Crystal record: VTi5Al2 (R-3m)

VTi5Al2 was built from VMn5Al2 (R-3m) by replacing Mn by Ti.

We optimised the atoms and lattice with plane-wave PBEsol, keeping the symmetry. We then ran the hybrid HSE06 on the result. For comparison we relaxed it with the machine-learned potential MACE-MPA-0 and r2SCAN.

Computing times, on virtual CPUs of a shared Intel Xeon server
Method | k-points | One run
PBEsol | 11×11×11 | 2.3 min on 1 CPU
r2SCAN | 11×11×11 | 3.2 min on 1 CPU
HSE06 | 9×9×9 | 78 s on 16 CPUs
HISS | 9×9×9 | 76 s on 16 CPUs
MACE-MPA-0 | n/a | under 1 s on 1 CPU
PBEsol+DMFT (w2dynamics) | 10×10×10 | not given
One run is the wall time to compute the 8-atom cell from scratch, at fixed geometry with those k-points, plus any analysis of its bands, orbitals and charges, which differs between methods. DMFT's k-points and times are for primitive cells, which can have fewer atoms, and one run covers its bands and all the iterations of its loop.

HSE06 tends to make a metal's bands too wide and its moments too large, so a GGA is often nearer to measurement. The density of states is a broadened average over interpolated bands, and can be 20% or more from the value at the Fermi level itself. Bulk VTi5Al2 was computed with one antiparallel order, which can lower its symmetry. At its relaxed geometry under PBEsol, the parallel order ends within 15 meV per magnetic atom, so the true order is left open.

The crystal is trigonal (R-3m). Its primitive cell in extended XYZ format, in Å:
8
Lattice="0 4.4741 0 -3.8747 2.237 0 1.2916 -2.237 7.28" pbc="T T T"
Al 0 0 5.431
Al -2.583 4.474 1.849
V 0 0 0
Ti -1.292 2.237 3.64
Ti 0 0 2.658
Ti -2.583 4.474 4.622
Ti -1.292 2.237 0.861
Ti -1.292 2.237 6.419

Formation energy (eV/atom): PBEsol gives −0.160, MACE-MPA-0 gives −0.188
Spin moment per atom (μB): PBEsol gives 0.37, HSE06 gives 0.53, r2SCAN gives 0.51
Volume per atom (Å³): PBEsol gives 15.78, MACE-MPA-0 gives 15.73
Bulk modulus (GPa): MACE-MPA-0 gives 126
Density of states at E_F (states/eV per atom): PBEsol gives 1.21, HSE06 gives 0.38, r2SCAN gives 0.63

It has no band gap in PBEsol, and the states at the Fermi level are mainly Ti d. It has none in HSE06 or HISS either. Dynamical mean-field theory (PBEsol+DMFT in w2dynamics; U = 3.7 eV and J = 0.57 eV on Ti d; U = 4.9 eV and J = 0.64 eV on V d) describes the paramagnet at 600 K. Such results depend on U and J. The paramagnet is a bad metal, in which d electrons of Ti scatter too strongly to form quasiparticles, so it has no mass enhancement. It has unscreened d moments of up to 1.0 μB.

At 0 K, MACE-MPA-0 finds no imaginary vibration in a supercell of 32 atoms.